Relaxed structures: Cd2Zn3S3Se2

Biaxial strain was applied to Cd2Zn3S3Se2 in the (0001) plane. Positive strain is tensile. Indices refer to the conventional cell of the ordered crystal (R3m). The atoms and the rest of the lattice relaxed, so that the only stress is the imposed one.

Cd2Zn3S3Se2 (R3m), -1.6% biaxial strain in the (0001) plane, relaxed in LDA (VASP):
{"group": "R3m", "cell": {"a": 3.887, "c": 49.417}, "sites": [["Cd", "3a", 0, 0, 0.7341], ["Cd", "3a", 0, 0, 0.9968], ["S", "3a", 0, 0, 0.0878], ["S", "3a", 0, 0, 0.684], ["S", "3a", 0, 0, 0.9465], ["Se", "3a", 0, 0, 0.217], ["Se", "3a", 0, 0, 0.4844], ["Zn", "3a", 0, 0, 0.1338], ["Zn", "3a", 0, 0, 0.2658], ["Zn", "3a", 0, 0, 0.5331]]}

Cd2Zn3S3Se2 (R3m), -0.8% biaxial strain in the (0001) plane, relaxed in LDA (VASP):
{"group": "R3m", "cell": {"a": 3.918, "c": 49.119}, "sites": [["Cd", "3a", 0, 0, 0.0029], ["Cd", "3a", 0, 0, 0.2657], ["S", "3a", 0, 0, 0.0536], ["S", "3a", 0, 0, 0.3162], ["S", "3a", 0, 0, 0.9125], ["Se", "3a", 0, 0, 0.5159], ["Se", "3a", 0, 0, 0.7832], ["Zn", "3a", 0, 0, 0.4667], ["Zn", "3a", 0, 0, 0.734], ["Zn", "3a", 0, 0, 0.8661]]}

Cd2Zn3S3Se2 (R3m), +0.8% biaxial strain in the (0001) plane, relaxed in LDA (VASP):
{"group": "R3m", "cell": {"a": 3.981, "c": 48.534}, "sites": [["Cd", "3a", 0, 0, 0.0023], ["Cd", "3a", 0, 0, 0.2653], ["S", "3a", 0, 0, 0.0538], ["S", "3a", 0, 0, 0.3165], ["S", "3a", 0, 0, 0.913], ["Se", "3a", 0, 0, 0.5163], ["Se", "3a", 0, 0, 0.7835], ["Zn", "3a", 0, 0, 0.4664], ["Zn", "3a", 0, 0, 0.7337], ["Zn", "3a", 0, 0, 0.8659]]}

Cd2Zn3S3Se2 (R3m), +1.6% biaxial strain in the (0001) plane, relaxed in LDA (VASP):
{"group": "R3m", "cell": {"a": 4.013, "c": 48.245}, "sites": [["Cd", "3a", 0, 0, 0.002], ["Cd", "3a", 0, 0, 0.2651], ["S", "3a", 0, 0, 0.0539], ["S", "3a", 0, 0, 0.3167], ["S", "3a", 0, 0, 0.9133], ["Se", "3a", 0, 0, 0.5165], ["Se", "3a", 0, 0, 0.7837], ["Zn", "3a", 0, 0, 0.4663], ["Zn", "3a", 0, 0, 0.7335], ["Zn", "3a", 0, 0, 0.8658]]}

Cd2Zn3S3Se2 (R3m), +1.6% biaxial strain in the (0001) plane, other dimensions held, relaxed in LDA (VASP):
{"group": "R3m", "cell": {"a": 4.013, "c": 48.825}, "sites": [["Cd", "3a", 0, 0, 0.0022], ["Cd", "3a", 0, 0, 0.2652], ["S", "3a", 0, 0, 0.0537], ["S", "3a", 0, 0, 0.3165], ["S", "3a", 0, 0, 0.9131], ["Se", "3a", 0, 0, 0.5164], ["Se", "3a", 0, 0, 0.7835], ["Zn", "3a", 0, 0, 0.4665], ["Zn", "3a", 0, 0, 0.7337], ["Zn", "3a", 0, 0, 0.8659]]}
